Crystal record: BiSbSTe2 (C2/m)

The starting structure is that of Bi2Te3 (R-3m), with 1/3 of the Te replaced by S and 1/2 of the Bi replaced by Sb in one ordered arrangement.

Method
We optimised the atoms and lattice with plane-wave PBE+D3(BJ) in VASP, keeping the symmetry. For comparison we relaxed it with the machine-learned potential PET-OMat-S+D3(BJ).

Computing times, on virtual CPUs of a shared server
Method | k-points | One run
PBE+D3(BJ) (VASP) | 7×4×7 | 4.2 min on 2 CPUs
PET-OMat-S+D3(BJ) | n/a | under 1 s on 1 CPU
One run is the wall time to compute the 10-atom cell from scratch, at fixed geometry with those k-points, plus any analysis of its bands, orbitals and charges, which differs between methods.

The formation energy's elemental references include the S8 molecule.

Structure
The crystal is monoclinic (C2/m). Its primitive cell in extended XYZ format, in Å:
10
Lattice="0 4.1927 0 -0.8524 0 7.2271 9.7932 -2.0964 -0.0532" pbc="T T T"
S 0 0 0
S -0.426 2.096 3.614
Sb 7.842 2.096 2.172
Sb 1.099 0 5.002
Te 3.149 0 2.876
Te 6.225 0 0.803
Te 2.716 2.096 6.371
Te 5.792 2.096 4.298
Bi 1.522 2.096 1.41
Bi 7.419 0 5.764

Bi has 3 S at 2.94 to 2.95 and 3 Te at 3.03 to 3.05 Å; Sb has 3 S at 2.94 to 2.96 and 3 Te at 2.95 to 2.98 Å.

Properties
Property | PBE+D3(BJ) | PET-OMat-S+D3(BJ)
Formation energy (eV/atom) | −0.271 | −0.271
Volume per atom (Å³) | 29.66 | 29.92
Bulk modulus (GPa) | n/a | 36
Shear modulus (GPa) | n/a | 19
Highest TO phonon at Γ (cm⁻¹) | n/a | 205

The hybrid PBE0@PBE in the program GPAW has no result, as it needs a gap in the underlying bands, and they have none.

Stability
At 0 K, local-orbital PBE+D3 in the program CP2K finds no imaginary vibration at the zone centre.